Computed properties of Nb8NiRu3 (C2/m)

Nb8NiRu3 was modelled from Nb2Ru (I4/mmm) by replacing 25% of the Ru by Ni in an ordered pattern.

Method
We optimised the atoms and lattice with plane-wave r2SCAN, keeping the symmetry. For comparison we relaxed it with the hybrid HSE06 and PBEsol.

Computing times, on virtual CPUs of a shared AMD EPYC server
Method | k-points | One run
r2SCAN | 9×7×7 | 1.7 min on 2 CPUs
PBEsol | 9×7×7 | 2.3 min on 1 CPU
r2SCAN+rVV10 | 9×7×7 | 72 s on 2 CPUs
HSE06 | 9×7×7 | 79 s on 16 CPUs
One run is the wall time to compute the 12-atom cell from scratch, at fixed geometry with those k-points, plus any analysis of its bands, orbitals and charges, which differs between methods.

The properties listed below are for a state with no moment on Ni. HSE06 tends to make a metal's bands too wide and its moments too large, so a GGA is often nearer to measurement. The density of states is a broadened average over interpolated bands, and can be 20% or more from the value at the Fermi level itself. The k-mesh alone changes the proportions of a cell here by 12.4%, so axial ratios and single lattice constants are uncertain by about that much.

Structure
The crystal is monoclinic, C2/m (No. 12), with a = 9.075 Å, b = 9.038 Å, c = 5.304 Å, β = 115.2°. Its sites are Nb 8j (0.081, 0.249, 0.324), 4i (0.329, 0, 0.323), 4i (0.169, 0, 0.679); Ni 2a (0, 0, 0); Ru 4e (1/4, 1/4, 0), 2b (0, 1/2, 0).

Stability
At 0 K, r2SCAN finds it unstable, with imaginary vibration at the zone centre (down to 83i cm⁻¹).

Properties
Formation energy (eV/atom): r2SCAN gives −0.138, HSE06 gives −0.200, PBEsol gives −0.101
Volume per atom (Å³): r2SCAN gives 16.41, HSE06 gives 16.23, PBEsol gives 16.05
Bulk modulus (GPa): PBEsol gives 222
Density of states within 0.4 eV of E_F (states/eV per atom): r2SCAN gives 0.93, HSE06 gives 0.63, PBEsol gives 0.99
Shear modulus (GPa): PBEsol gives 42
Debye temperature from elasticity (K): PBEsol gives 280

It has no band gap in r2SCAN. It has none in HSE06 either. The machine-learned potential SevenNet-0 disagrees on the shear modulus, giving 12 GPa.